LaPdSn (P63/mmc)

LaPdSn was built from LaAuSn (P63mc) by replacing Au by Pd.

Our DFT code relaxed the cell in PBEsol, with our DFT code's soft PAW datasets, plane waves to 420 eV, Gaussian smearing of 0.1 eV. A copy was also relaxed with the hybrid HSE06 (our DFT code), the machine-learned potential PET-MAD-S 1.6 and r2SCAN (our DFT code).

Computing times, on virtual CPUs of a shared AMD EPYC server
Method | k-points | One run
PBEsol (our DFT code) | 10×10×5 | 31 s on 1 CPU
r2SCAN (our DFT code) | 10×10×5 | 23 s on 1 CPU
TASK (VASP) | 10×10×5 | not given
HSE06 (our DFT code) | 8×8×4 | 46 s on 6 CPUs
PET-MAD-S 1.6 | n/a | under 1 s on 1 CPU
One run is the wall time to compute the 6-atom cell from scratch, at fixed geometry with those k-points, plus any analysis of its bands, orbitals and charges, which differs between methods.

A machine-learned potential finds that this structure, once disturbed, distorts and gains at least 61 meV per atom. HSE06 tends to make a metal's bands too wide and its moments too large, so a GGA is often nearer to measurement. The density of states is a broadened average over interpolated bands, and can be 20% or more from the value at the Fermi level itself.

The crystal is hexagonal (P63/mmc). Its primitive cell in POSCAR format:
LaPdSn
1.0
-4.7326 0 0
2.3663 -4.0985 0
0 0 7.3905
Sn La Pd
2 2 2
Direct
0.3333 0.6667 0.7419
0.6667 0.3333 0.2419
0 0 0.9919
0 0 0.4919
0.3333 0.6667 0.2419
0.6667 0.3333 0.7419

Property | PBEsol | HSE06 | PET-MAD-S 1.6 | r2SCAN
Formation energy (eV/atom) | −0.884 | −1.025 | −0.943 | −0.926
Volume per atom (Å³) | 23.89 | 24.97 | 25.58 | 25.21
Bulk modulus (GPa) | 76 | 74 | 67 | 72
Density of states at E_F (states/eV per atom) | 0.62 | 0.63 | n/a | 0.79
Shear modulus (GPa) | 31 | 34 | 17 | 27
Debye temperature from elasticity (K) | 223 | 233 | 170 | 209
Highest phonon at Γ (cm⁻¹) | 177 | 171 | 173 | 170

It has no band gap in PBEsol. It has none in HSE06 either.

At 0 K, PBEsol finds no imaginary vibration at the zone centre, though PET-MAD-S 1.6 finds it unstable, with imaginary vibration at the zone centre (down to 52i cm⁻¹).